Relaxed structures: In6GaAlP8

One point defect at a time was put into In6GaAlP8: P vacancy (site 4 of 8); In vacancy (site 5 of 6). The perfect cell has 48 atoms. Its lattice was held, and the atoms relaxed.

In6GaAlP8 (R3m), relaxed in r2SCAN+D3(BJ)-ATM:
{"group": "R3m", "cell": {"a": 4.083, "c": 80.192}, "sites": [["Al", "3a", 0, 0, 0.5012], ["Ga", "3a", 0, 0, 0.2487], ["In", "3a", 0, 0, 0.1273], ["In", "3a", 0, 0, 0.375], ["In", "3a", 0, 0, 0.6226], ["In", "3a", 0, 0, 0.7512], ["In", "3a", 0, 0, 0.8749], ["In", "3a", 0, 0, 0.9988], ["P", "3a", 0, 0, 0.0957], ["P", "3a", 0, 0, 0.2194], ["P", "3a", 0, 0, 0.3433], ["P", "3a", 0, 0, 0.4718], ["P", "3a", 0, 0, 0.5907], ["P", "3a", 0, 0, 0.7195], ["P", "3a", 0, 0, 0.843], ["P", "3a", 0, 0, 0.9671]]}

A neutral P vacancy (site 4 of 8) in In6GaAlP8 (R3m), 48-atom cell, spin-polarized, relaxed in r2SCAN:
47
Lattice="0 -7.0967 0 6.1459 -3.5483 0 -2.0486 1.1828 26.8332" pbc="T T T"
In 4.081 -7.087 0.141
In 2.033 -3.538 0.122
In 6.129 -3.54 0.122
P -0.043 -7.07 2.68
P 4.048 -7.068 2.705
P 2.004 -3.524 2.68
In -0.044 -4.705 3.62
In 4.053 -4.691 3.623
In 1.992 -1.164 3.623
P -0.055 -4.7 6.193
P 4.027 -4.657 6.198
P 1.949 -1.159 6.198
Ga 2.021 -5.898 6.901
Ga 4.02 -9.352 6.954
Ga -0.134 -2.354 6.954
P 3.988 -9.238 9.335
P 2.034 -5.906 9.26
P -0.248 -2.383 9.335
In -0.109 -7.031 9.947
In 1.937 -3.487 9.947
In 3.865 -6.963 10.801
P 2.107 -3.567 12.533
P 0.045 -0.041 12.533
Al 4.147 -4.733 13.083
Al 2.075 -1.225 13.083
Al 0.544 -5.045 13.433
P 2.173 -8.291 15.482
P 4.169 -4.833 15.482
P 0.07 -4.772 15.664
In 2.163 -5.98 16.54
In 4.14 -2.473 16.454
In 0.114 -2.349 16.454
P 0.056 -2.384 19.024
P 4.141 -2.404 19.024
P 2.1 -5.944 19.08
In 4.16 -7.133 19.964
In 2.094 -3.563 19.981
In 0.035 -0.032 19.981
P 4.121 -7.111 22.528
P 2.065 -3.556 22.539
P 0.015 -0.01 22.539
In 2.067 -8.284 23.467
In 0.016 -4.741 23.472
In 4.111 -4.744 23.467
P 2.036 -8.267 26.028
P -0.011 -4.725 26.031
P 4.08 -4.726 26.028

A neutral P vacancy (site 4 of 8) in In6GaAlP8 (R3m), 48-atom cell, spin-polarized, relaxed in PBEsol:
47
Lattice="0 -7.0684 0 6.1214 -3.5342 0 -2.0405 1.1781 26.7066" pbc="T T T"
In 4.065 -7.059 0.144
In 2.026 -3.524 0.121
In 6.105 -3.526 0.121
P -0.042 -7.042 2.669
P 4.032 -7.04 2.699
P 1.996 -3.511 2.669
In -0.042 -4.688 3.604
In 4.038 -4.671 3.61
In 1.983 -1.161 3.61
P -0.051 -4.683 6.168
P 4.011 -4.635 6.175
P 1.938 -1.156 6.175
Ga 4.005 -9.313 6.921
Ga 2.014 -5.875 6.869
Ga -0.134 -2.346 6.921
P 2.033 -5.886 9.227
P 3.969 -9.19 9.3
P -0.259 -2.376 9.3
In -0.112 -7 9.909
In 1.925 -3.472 9.909
In 3.857 -6.939 10.76
P 2.116 -3.541 12.472
P 0.043 -0.062 12.472
Al 2.1 -8.264 13.005
Al 4.126 -4.755 13.005
Al 0.53 -5.018 13.354
P 2.165 -8.253 15.399
P 4.149 -4.817 15.399
P 0.067 -4.751 15.594
In 4.12 -2.463 16.369
In 0.112 -2.336 16.369
In 2.151 -5.954 16.46
P 0.055 -2.372 18.93
P 4.122 -2.396 18.93
P 2.089 -5.919 18.992
In 4.143 -7.104 19.864
In 2.083 -3.547 19.886
In 0.032 -0.031 19.886
P 4.105 -7.082 22.42
P 2.056 -3.541 22.434
P 0.014 -0.01 22.434
In 2.058 -8.25 23.355
In 0.016 -4.721 23.362
In 4.093 -4.726 23.355
P 2.028 -8.233 25.907
P -0.01 -4.707 25.911
P 4.063 -4.708 25.907

A neutral P vacancy (site 4 of 8) in In6GaAlP8 (R3m), 48-atom cell, spin-polarized, relaxed in r2SCAN+D3(BJ)-ATM:
47
Lattice="0 -7.0718 0 6.1244 -3.5359 0 -2.0415 1.1786 26.7306" pbc="T T T"
In 4.067 -7.063 0.144
In 2.026 -3.526 0.123
In 6.108 -3.528 0.123
P -0.042 -7.045 2.672
P 4.035 -7.044 2.699
P 1.997 -3.513 2.672
In -0.043 -4.69 3.611
In 4.04 -4.674 3.615
In 1.985 -1.161 3.615
P -0.051 -4.685 6.176
P 4.014 -4.639 6.18
P 1.942 -1.157 6.18
Ga 4.008 -9.318 6.932
Ga 2.018 -5.88 6.879
Ga -0.134 -2.348 6.932
P 2.036 -5.89 9.232
P 3.976 -9.199 9.305
P -0.253 -2.38 9.305
In -0.107 -7.007 9.908
In 1.932 -3.476 9.908
In 3.856 -6.941 10.784
P 2.1 -3.555 12.483
P 0.046 -0.041 12.483
Al 4.135 -4.726 13.024
Al 2.078 -1.218 13.024
Al 0.523 -5.016 13.37
P 2.165 -8.26 15.415
P 4.153 -4.817 15.415
P 0.064 -4.752 15.599
In 4.122 -2.465 16.386
In 0.113 -2.338 16.386
In 2.152 -5.957 16.471
P 0.055 -2.374 18.946
P 4.125 -2.396 18.946
P 2.091 -5.922 19.003
In 4.145 -7.107 19.883
In 2.085 -3.55 19.903
In 0.034 -0.031 19.903
P 4.107 -7.086 22.438
P 2.058 -3.544 22.452
P 0.015 -0.01 22.452
In 2.06 -8.255 23.377
In 0.016 -4.724 23.383
In 4.096 -4.728 23.377
P 2.029 -8.238 25.928
P -0.01 -4.709 25.932
P 4.066 -4.71 25.928

A neutral In vacancy (site 5 of 6) in In6GaAlP8 (R3m), 48-atom cell, relaxed in r2SCAN:
47
Lattice="0 -7.0967 0 6.1459 -3.5483 0 -2.0486 1.1828 26.8332" pbc="T T T"
In 4.096 -7.096 0.039
In 2.049 -3.548 0.039
In 0 -0.001 0.039
P 4.095 -7.095 2.608
P 2.051 -3.547 2.608
P 0 -0.003 2.608
In 0 -4.731 3.521
In 4.097 -4.731 3.527
In 2.048 -1.183 3.527
P 0 -4.731 6.097
P 4.097 -4.731 6.101
P 2.048 -1.183 6.101
Ga 4.098 -9.461 6.821
Ga 2.049 -5.914 6.821
Ga -0.001 -2.366 6.821
P 4.098 -9.461 9.187
P 2.05 -5.915 9.187
P -0.001 -2.367 9.187
In 4.097 -7.097 10.113
In 2.049 -3.548 10.103
In 0 0 10.103
P 4.097 -7.097 12.687
P 2.049 -3.548 12.674
P 0 0 12.674
Al 0.006 -4.735 13.39
Al 4.098 -4.725 13.39
Al 2.043 -1.186 13.39
P 0.008 -4.736 15.753
P 4.098 -4.722 15.752
P 2.041 -1.188 15.752
In 4.098 -9.443 16.711
In 2.066 -5.924 16.711
In -0.016 -2.375 16.711
P 4.097 -9.223 19.246
P 2.254 -6.033 19.246
P -0.207 -2.485 19.246
In 2.049 -3.548 19.972
In -0.001 0 19.972
P 4.097 -7.097 22.298
P 2.049 -3.548 22.55
P 0 0 22.55
In 2.118 -8.239 23.372
In 4.097 -4.812 23.372
In -0.07 -4.691 23.372
P 2.054 -8.276 25.962
P -0.006 -4.728 25.961
P 4.097 -4.738 25.962

A neutral In vacancy (site 5 of 6) in In6GaAlP8 (R3m), 48-atom cell, relaxed in PBEsol:
47
Lattice="0 -7.0684 0 6.1214 -3.5342 0 -2.0405 1.1781 26.7066" pbc="T T T"
In 4.077 -7.066 0.014
In 2.044 -3.532 0.014
In 0 -0.004 0.014
P 4.077 -7.066 2.577
P 2.044 -3.532 2.576
P 0 -0.004 2.576
In 0 -4.712 3.489
In 4.081 -4.712 3.501
In 2.04 -1.178 3.501
P 0 -4.712 6.061
P 4.081 -4.711 6.068
P 2.04 -1.178 6.068
Ga 4.082 -9.423 6.786
Ga 2.041 -5.89 6.786
Ga -0.001 -2.358 6.786
P 4.082 -9.422 9.153
P 2.042 -5.891 9.153
P -0.002 -2.358 9.153
In 4.081 -7.068 10.083
In 2.041 -3.534 10.07
In 0 0 10.07
P 2.041 -3.534 12.633
P 0 0 12.633
P 4.081 -7.068 12.652
Al 0.007 -4.716 13.352
Al 4.081 -4.704 13.352
Al 2.034 -1.182 13.352
P 0.014 -4.72 15.718
P 4.082 -4.697 15.718
P 2.028 -1.186 15.718
In 4.082 -9.4 16.678
In 2.064 -5.904 16.678
In -0.021 -2.369 16.678
P 4.082 -9.113 19.208
P 2.306 -6.044 19.209
P -0.269 -2.513 19.208
In 2.041 -3.532 19.861
In -0.001 -0.002 19.861
P 4.08 -7.068 22.045
P 2.04 -3.534 22.431
P -0.001 0 22.431
In 2.135 -8.191 23.223
In 4.08 -4.822 23.223
In -0.095 -4.657 23.222
P 2.051 -8.24 25.804
P -0.011 -4.706 25.803
P 4.08 -4.725 25.804

A neutral In vacancy (site 5 of 6) in In6GaAlP8 (R3m), 48-atom cell, relaxed in r2SCAN+D3(BJ)-ATM:
47
Lattice="0 -7.0718 0 6.1244 -3.5359 0 -2.0415 1.1786 26.7306" pbc="T T T"
In 4.082 -7.071 0.032
In 2.044 -3.535 0.032
In 0.001 -0.003 0.032
P 4.081 -7.07 2.593
P 2.045 -3.534 2.592
P 0 -0.004 2.592
In 0.001 -4.715 3.504
In 4.083 -4.715 3.512
In 2.042 -1.179 3.512
P 0 -4.715 6.073
P 4.083 -4.714 6.078
P 2.041 -1.179 6.078
Ga 4.083 -9.427 6.794
Ga 2.042 -5.894 6.794
Ga -0.001 -2.358 6.794
P 4.083 -9.427 9.154
P 2.042 -5.894 9.154
P -0.002 -2.359 9.154
In 4.082 -7.072 10.08
In 2.041 -3.536 10.068
In 0 0 10.068
P 4.082 -7.071 12.647
P 2.041 -3.535 12.631
P -0.001 0 12.631
Al 0.006 -4.718 13.344
Al 4.082 -4.707 13.344
Al 2.034 -1.182 13.344
P 0.009 -4.72 15.701
P 4.082 -4.702 15.701
P 2.03 -1.184 15.701
In 4.082 -9.406 16.659
In 2.06 -5.904 16.659
In -0.02 -2.368 16.659
P 4.083 -9.17 19.188
P 2.265 -6.022 19.188
P -0.224 -2.487 19.188
In 2.042 -3.535 19.895
In 0 -0.001 19.895
P 4.084 -7.072 22.168
P 2.042 -3.536 22.463
P 0.001 0 22.463
In 2.12 -8.206 23.272
In 4.084 -4.805 23.272
In -0.076 -4.67 23.272
P 2.05 -8.246 25.852
P -0.007 -4.711 25.852
P 4.084 -4.724 25.852
